Relaxed structures: AlB6N7

In AlB6N7, every N atom was replaced by P, As or Sb. Each began in the structure of AlB6N7, and the atoms and the lattice relaxed within its symmetry.

AlB6N7 (Fmm2), unstable to distortion according to a learned potential, relaxed in PBE+D3(BJ) (VASP):
{"group": "Fmm2", "cell": {"a": 6.459, "b": 18.31, "c": 4.461}, "sites": [["Al", "4a", 0, 0, 0.7169], ["B", "8c", 0, 0.0768, 0.2092], ["B", "8c", 0, 0.1502, 0.7182], ["B", "8c", 0, 0.214, 0.2186], ["N", "4a", 0, 0, 0.3241], ["N", "8c", 0, 0.0851, 0.8923], ["N", "8c", 0, 0.1451, 0.3878], ["N", "8c", 0, 0.218, 0.8869]]}
